Crystal record: Nb2WCo4Ni (Pmmm)

The starting structure is that of NbCo3 (Pm-3m), with 1/6 of the Co replaced by Ni and 1/6 of the Co replaced by W in one ordered arrangement.

r2SCAN: meta-GGA DFT (VASP), gave the structure
PBEsol: plane-wave DFT (GPAW), relaxed for itself
PET-OMat-S: machine-learned potential, relaxed for itself
LAK: meta-GGA DFT (VASP), at the r2SCAN geometry

Computing times, on virtual CPUs of a shared AMD EPYC server
Method | k-points | One run
r2SCAN (VASP) | 10×10×5 | not given
r2SCAN (GPAW) | 10×10×5 | 8.6 min on 8 CPUs
PBEsol (GPAW) | 10×10×5 | 3 min on 8 CPUs
TM (VASP) | 10×10×5 | not given
LAK (VASP) | 10×10×5 | not given
PET-OMat-S | n/a | under 1 s on 1 CPU
One run is the wall time to compute the 8-atom cell from scratch, at fixed geometry with those k-points, plus any analysis of its bands, orbitals and charges, which differs between methods.

The properties listed below are for a state with no moment on Co or Ni. The density of states is a broadened average over interpolated bands, and can be 20% or more from the value at the Fermi level itself.

The crystal is orthorhombic (Pmmm). Its primitive cell in fractional coordinates:
a, b, c = 3.66, 3.66, 7.52 Å; α, β, γ = 90°, 90°, 90°
Co 0.5 0 0.5
Co 0.5 0.5 0.7416
Co 0 0.5 0.5
Co 0.5 0.5 0.2584
Ni 0.5 0 0
Nb 0 0 0.7322
Nb 0 0 0.2678
W 0 0.5 0

At 0 K, PET-OMat-S finds no imaginary vibration in a supercell of 32 atoms. In r2SCAN it is unstable against its elements.

Property | r2SCAN | PBEsol | PET-OMat-S | LAK
Formation energy (eV/atom) | 0.048 | −0.114 | −0.053 | n/a
Volume per atom (Å³) | 12.59 | 12.44 | 12.98 | n/a
Bulk modulus (GPa) | n/a | n/a | 215 | n/a
Density of states at E_F (states/eV per atom) | 0.83 | 0.93 | n/a | 0.75

It has no band gap in r2SCAN, and the states at the Fermi level are mainly Co d. The hybrid HSE06 in the program VASP has no result, as it failed a test of convergence.